Relaxed structures: Sc3Hf2N4

Films of Sc3Hf2N4 with (001) faces were cut to different thicknesses. Each has the bulk's composition, and bare surfaces. Indices refer to the conventional cell of the ordered crystal (C2/m). The in-plane lattice was held at the bulk's, and all atoms relaxed.

Sc3Hf2N4 (C2/m), relaxed in PBEsol:
{"group": "C2/m", "cell": {"a": 10.533, "b": 3.193, "c": 7.767, "beta": 120.11}, "sites": [["Hf", "4i", 0.1044, 0.5, 0.3896], ["N", "4i", 0.0985, 0.5, 0.896], ["N", "4i", 0.1997, 0, 0.3016], ["Sc", "2a", 0, 0, 0], ["Sc", "4i", 0.2053, 0, 0.8089]]}

The (001) surface of Sc3Hf2N4 (C2/m), 6.7 Å film, relaxed in r2SCAN:
9
Lattice="3.2174 0 0 -1.6087 5.313 0 0 0 18.2345" pbc="T T F"
Hf 1.609 3.469 6.557
N 0 4.783 7.08
Sc 0 0.979 7.771
N 1.609 2.474 8.377
Sc 0 3.931 9.117
N 0 0.075 9.857
Sc 1.609 1.57 10.464
N 0 3.079 11.155
Hf 1.609 4.394 11.677

The (001) surface of Sc3Hf2N4 (C2/m), 6.7 Å film, relaxed in PBEsol:
9
Lattice="3.1934 0 0 -1.5967 5.2667 0 0 0 18.2345" pbc="T T F"
Hf 1.597 3.455 6.576
N 0 4.756 7.077
Sc 0 0.968 7.801
N 1.597 2.452 8.385
Sc 0 3.897 9.117
N 0 0.075 9.849
Sc 1.597 1.56 10.433
N 0 3.039 11.158
Hf 1.597 4.34 11.659

The (001) surface of Sc3Hf2N4 (C2/m), 13.4 Å film, relaxed in r2SCAN:
18
Lattice="3.2174 0 0 -1.6087 5.313 0 0 0 24.9529" pbc="T T F"
Hf 1.609 3.453 6.552
N 0 4.774 7.072
Sc 0 0.944 7.754
N 1.609 2.47 8.348
Sc 0 3.924 9.144
N 0 0.067 9.784
Sc 1.609 1.53 10.399
N 0 2.984 11.132
Hf 1.609 4.346 11.747
Hf 0 2.135 13.206
N 1.609 3.497 13.821
Sc 0 4.951 14.554
N 0 1.101 15.168
Sc 1.609 2.557 15.809
N 0 4.011 16.605
Sc 0 0.225 17.199
N 1.609 1.707 17.881
Hf 0 3.028 18.401

The (001) surface of Sc3Hf2N4 (C2/m), 13.4 Å film, relaxed in PBEsol:
18
Lattice="3.1934 0 0 -1.5967 5.2667 0 0 0 24.9529" pbc="T T F"
Hf 1.597 3.446 6.584
N 0 4.755 7.087
Sc 0 0.948 7.794
N 1.597 2.459 8.375
Sc 0 3.9 9.159
N 0 0.08 9.796
Sc 1.597 1.528 10.395
N 0 2.961 11.144
Hf 1.597 4.314 11.746
Hf 0 2.11 13.207
N 1.597 3.463 13.809
Sc 0 4.897 14.558
N 0 1.078 15.157
Sc 1.597 2.524 15.794
N 0 3.966 16.578
Sc 0 0.21 17.159
N 1.597 1.669 17.866
Hf 0 2.979 18.369

The (001) surface of Sc3Hf2N4 (C2/m), 20.2 Å film, relaxed in r2SCAN:
27
Lattice="3.2174 0 0 -1.6087 5.313 0 0 0 31.6712" pbc="T T F"
Hf 1.609 3.449 6.537
N 0 4.77 7.056
Sc 0 0.939 7.742
N 1.609 2.463 8.331
Sc 0 3.918 9.128
N 0 0.061 9.767
Sc 1.609 1.521 10.388
N 0 2.982 11.119
Hf 1.609 4.336 11.727
Hf 0 2.121 13.198
N 1.609 3.482 13.805
Sc 0 4.925 14.537
N 0 1.098 15.129
Sc 1.609 2.55 15.836
N 0 4.001 16.542
Sc 0 0.174 17.135
N 1.609 1.617 17.866
Hf 0 2.979 18.473
Hf 1.609 0.763 19.944
N 0 2.117 20.552
Sc 1.609 3.579 21.283
N 0 5.039 21.904
Sc 0 1.181 22.543
N 1.609 2.637 23.34
Sc 0 4.16 23.93
N 0 0.33 24.615
Hf 1.609 1.651 25.134

The (001) surface of Sc3Hf2N4 (C2/m), 20.2 Å film, relaxed in PBEsol:
27
Lattice="3.1934 0 0 -1.5967 5.2667 0 0 0 31.6712" pbc="T T F"
Hf 1.597 3.445 6.583
N 0 4.754 7.087
Sc 0 0.947 7.796
N 1.597 2.456 8.373
Sc 0 3.898 9.158
N 0 0.078 9.794
Sc 1.597 1.525 10.397
N 0 2.962 11.145
Hf 1.597 4.311 11.739
Hf 0 2.107 13.212
N 1.597 3.459 13.811
Sc 0 4.885 14.553
N 0 1.085 15.137
Sc 1.597 2.527 15.836
N 0 3.97 16.535
Sc 0 0.17 17.119
N 1.597 1.596 17.861
Hf 0 2.948 18.459
Hf 1.597 0.744 19.932
N 0 2.093 20.526
Sc 1.597 3.53 21.274
N 0 4.977 21.877
Sc 0 1.157 22.514
N 1.597 2.599 23.299
Sc 0 4.108 23.875
N 0 0.301 24.584
Hf 1.597 1.61 25.088
